La2TaNbO8 (P-1)

This crystal was derived from LuTaO4 (P2/c) by making a 2 + 2 superlattice of Ta and Nb (001) planes, then replacing Lu by La.

We optimised the atoms and lattice with plane-wave r2SCAN in VASP, keeping the symmetry. We then ran the hybrid HSE06 (VASP) on the result. For comparison we relaxed it with PBEsol (VASP).

Computing times, on virtual CPUs of a shared Intel Xeon server
Method | k-points | One run
r2SCAN (VASP) | 4×4×2 | not given
r2SCAN (GPAW) | 4×4×2 | 1.7 h on 8 CPUs
PBEsol (VASP) | 4×4×2 | not given
MS-PBEl (VASP) | 4×4×2 | not given
B3PW91 (VASP) | 2×2×1 | not given
HSE06 (VASP) | 2×2×1 | not given
One run is the wall time to compute the 24-atom cell from scratch, at fixed geometry with those k-points, plus any analysis of its bands, orbitals and charges, which differs between methods.

The crystal is triclinic, P-1 (No. 2), with a = 5.310 Å, b = 5.711 Å, c = 10.976 Å, α = 90.0°, β = 96.3°, γ = 90.0°. Its sites are O 2i (0.260, 0.099, 0.0567), 2i (0.261, 0.100, 0.5563), 2i (0.738, 0.101, 0.1942), 2i (0.260, 0.902, 0.3070), 2i (0.273, 0.439, 0.2439), 2i (0.281, 0.438, 0.7456), 2i (0.722, 0.439, 0.0044), 2i (0.276, 0.562, 0.4938); La 2i (0.002, 0.761, 0.6255), 2i (0.002, 0.234, 0.8753); Nb 2i (0.502, 0.311, 0.6248); Ta 2i (0.498, 0.317, 0.1252). La has 8 O at 2.42 to 2.64 Å; Ta has 6 O at 1.88 to 2.23 Å; Nb has 6 O at 1.85 to 2.28 Å.

Property | r2SCAN | HSE06 | PBEsol
Band gap (eV) | 3.96 | 5.08 | 3.48
Formation energy (eV/atom) | −3.524 | n/a | −3.299
Volume per atom (Å³) | 13.79 | n/a | 13.52
Harmonic-mean electron mass (m_e) | 2.748 | n/a | 2.423
Harmonic-mean hole mass (m_e) | 1.94 | n/a | 1.88

In r2SCAN the gap is indirect; the valence edge is mainly O p; the conduction edge is mainly Nb d. mBJ in the program VASP has no result, as it failed a test of convergence.